Relaxed structures: Co3NiAl4

In Co3NiAl4, one Co atom in 12 (site 2 of 2) was replaced by Mn or Cu. All runs used one cell of 32 atoms, in which the atoms and the lattice relaxed.

Co3NiAl4 (P4/mmm), spin-polarized, relaxed in PBEsol:
{"group": "P4/mmm", "cell": {"a": 2.806, "c": 11.564}, "sites": [["Al", "2h", 0.5, 0.5, 0.1238], ["Al", "2h", 0.5, 0.5, 0.3717], ["Co", "1a", 0, 0, 0], ["Co", "2g", 0, 0, 0.2477], ["Ni", "1b", 0, 0, 0.5]]}

Mn substituting for Co (site 2 of 2) in Co3NiAl4 (P4/mmm), 1 in 12, spin-polarized, relaxed in PBEsol:
{"group": "I4mm", "cell": {"a": 5.697, "c": 22.502}, "sites": [["Al", "8c", 0.2485, 0.2485, 0.0628], ["Al", "8c", 0.2491, 0.2491, 0.186], ["Al", "8c", 0.2494, 0.2494, 0.8136], ["Al", "8c", 0.2498, 0.2498, 0.4376], ["Co", "2a", 0, 0, 0.3746], ["Co", "2a", 0, 0, 0.5003], ["Co", "2a", 0, 0, 0.6251], ["Co", "2a", 0, 0, 0.8747], ["Co", "2a", 0, 0, 0.9987], ["Co", "4b", 0, 0.5, 0.125], ["Co", "4b", 0, 0.5, 0.3748], ["Co", "4b", 0, 0.5, 0.4995], ["Mn", "2a", 0, 0, 0.1256], ["Ni", "2a", 0, 0, 0.2514], ["Ni", "2a", 0, 0, 0.7494], ["Ni", "4b", 0, 0.5, 0.2506]]}

Cu substituting for Co (site 2 of 2) in Co3NiAl4 (P4/mmm), 1 in 12, spin-polarized, relaxed in PBEsol:
{"group": "I4mm", "cell": {"a": 5.642, "c": 23.071}, "sites": [["Al", "8c", 0.2465, 0.2465, 0.561], ["Al", "8c", 0.2475, 0.2475, 0.6873], ["Al", "8c", 0.249, 0.249, 0.3142], ["Al", "8c", 0.2492, 0.2492, 0.9375], ["Co", "2a", 0, 0, 0.3763], ["Co", "2a", 0, 0, 0.4985], ["Co", "2a", 0, 0, 0.6243], ["Co", "2a", 0, 0, 0.8752], ["Co", "2a", 0, 0, 0.9996], ["Co", "4b", 0, 0.5, 0.1241], ["Co", "4b", 0, 0.5, 0.3759], ["Co", "4b", 0, 0.5, 0.4996], ["Cu", "2a", 0, 0, 0.1232], ["Ni", "2a", 0, 0, 0.2514], ["Ni", "2a", 0, 0, 0.7517], ["Ni", "4b", 0, 0.5, 0.2503]]}
